Relaxed structures: WMo

In WMo, every W atom was replaced by Al, Nb, Ru or Ta. Each began in the structure of WMo, and the atoms and the lattice relaxed within its symmetry.

WMo (Cmmm), relaxed in r2SCAN:
{"group": "Cmmm", "cell": {"a": 3.162, "b": 4.467, "c": 13.41}, "sites": [["Mo", "2a", 0, 0, 0], ["Mo", "4l", 0, 0.5, 0.166], ["W", "2c", 0, 0.5, 0.5], ["W", "4k", 0, 0, 0.3326]]}

AlMo (Cmmm), unstable to distortion according to a learned potential, relaxed in r2SCAN:
{"group": "Cmmm", "cell": {"a": 3.22, "b": 4.427, "c": 13.139}, "sites": [["Al", "2c", 0, 0.5, 0.5], ["Al", "4k", 0, 0, 0.3282], ["Mo", "2a", 0, 0, 0], ["Mo", "4l", 0, 0.5, 0.1676]]}

AlMo (Cmmm), unstable to distortion according to a learned potential, relaxed in PBE:
{"group": "Cmmm", "cell": {"a": 3.234, "b": 4.461, "c": 13.219}, "sites": [["Al", "2c", 0, 0.5, 0.5], ["Al", "4k", 0, 0, 0.327], ["Mo", "2a", 0, 0, 0], ["Mo", "4l", 0, 0.5, 0.1665]]}

NbMo (Cmmm), relaxed in r2SCAN:
{"group": "Cmmm", "cell": {"a": 3.2, "b": 4.559, "c": 13.768}, "sites": [["Mo", "2a", 0, 0, 0], ["Mo", "4l", 0, 0.5, 0.1575], ["Nb", "2c", 0, 0.5, 0.5], ["Nb", "4k", 0, 0, 0.323]]}

RuMo (Cmmm), unstable to distortion according to a learned potential, relaxed in r2SCAN (doubtful):
{"group": "Cmmm", "cell": {"a": 3.807, "b": 3.816, "c": 12.155}, "sites": [["Mo", "2a", 0, 0, 0], ["Mo", "4l", 0, 0.5, 0.1851], ["Ru", "2c", 0, 0.5, 0.5], ["Ru", "4k", 0, 0, 0.3461]]}

RuMo (started in Cmmm), unstable to distortion according to a learned potential, relaxed in PBE (doubtful: it relaxed to a cell whose proportions differ from the given one's by over 8%):
{"group": "P4/mmm", "cell": {"a": 2.714, "c": 12.166}, "sites": [["Mo", "1a", 0, 0, 0], ["Mo", "2h", 0.5, 0.5, 0.1839], ["Ru", "1d", 0.5, 0.5, 0.5], ["Ru", "2g", 0, 0, 0.3448]]}

TaMo (Cmmm), relaxed in r2SCAN:
{"group": "Cmmm", "cell": {"a": 3.202, "b": 4.621, "c": 13.584}, "sites": [["Mo", "2a", 0, 0, 0], ["Mo", "4l", 0, 0.5, 0.1585], ["Ta", "2c", 0, 0.5, 0.5], ["Ta", "4k", 0, 0, 0.3241]]}

TaMo (Cmmm), relaxed in PBE:
{"group": "Cmmm", "cell": {"a": 3.215, "b": 4.64, "c": 13.64}, "sites": [["Mo", "2a", 0, 0, 0], ["Mo", "4l", 0, 0.5, 0.1584], ["Ta", "2c", 0, 0.5, 0.5], ["Ta", "4k", 0, 0, 0.324]]}

AlMo (Cmmm), held on the lattice of WMo, relaxed in r2SCAN:
{"group": "Cmmm", "cell": {"a": 3.162, "b": 4.467, "c": 13.41}, "sites": [["Al", "2c", 0, 0.5, 0.5], ["Al", "4k", 0, 0, 0.3264], ["Mo", "2a", 0, 0, 0], ["Mo", "4l", 0, 0.5, 0.1659]]}

AlMo (Cmmm), held on the lattice of WMo, relaxed in PBE:
{"group": "Cmmm", "cell": {"a": 3.174, "b": 4.485, "c": 13.463}, "sites": [["Al", "2c", 0, 0.5, 0.5], ["Al", "4k", 0, 0, 0.3256], ["Mo", "2a", 0, 0, 0], ["Mo", "4l", 0, 0.5, 0.1651]]}
